Cr3Fe2 (C2/m)

The starting structure is that of Cr (Im-3m), with 2/5 of the Cr replaced by Fe in one ordered arrangement.

We optimised the atoms and lattice with plane-wave LDA in VASP, keeping the symmetry. For comparison we relaxed it with the machine-learned potential PET-OMat-S.

Computing times, on virtual CPUs of a shared server
Method | k-points | One run
LDA (VASP) | 11×11×17 | 3.4 min on 12 CPUs
PET-OMat-S | n/a | under 1 s on 1 CPU
One run is the wall time to compute the 5-atom cell from scratch, at fixed geometry with those k-points, plus any analysis of its bands, orbitals and charges, which differs between methods.

The density of states is a broadened average over interpolated bands, and can be 20% or more from the value at the Fermi level itself. Bulk Cr3Fe2 was computed with parallel spins. At its relaxed geometry under LDA, one antiparallel start ends about 85 meV per magnetic atom higher, and no other order was tried.

Formation energy (eV/atom): LDA gives 0.055, PET-OMat-S gives 0.100
Spin moment per atom (μB): LDA gives 0.65
Volume per atom (Å³): LDA gives 10.56, PET-OMat-S gives 11.40
Bulk modulus (GPa): PET-OMat-S gives 157
Density of states at E_F (states/eV per atom): LDA gives 1.21

It has no band gap in LDA, and the states at the Fermi level are mainly Cr d and Fe d. In Quantum ESPRESSO, LDA gives a spin moment per atom of 0.71 μB and a density of states at E_F of 1.10 states/eV per atom.

At 0 K, PET-OMat-S finds no imaginary vibration in a supercell of 80 atoms. In LDA it is unstable against its elements.

The crystal is monoclinic (C2/m). Its primitive cell in extended XYZ format, in Å:
5
Lattice="5.7364 -1.9553 0.0603 5.7364 1.9553 0.0603 -0.3124 0 2.3505" pbc="T T T"
Cr 8.961 0 1.672
Cr -0.156 0 1.175
Cr 2.199 0 0.799
Fe 4.559 0 0.279
Fe 6.601 0 2.193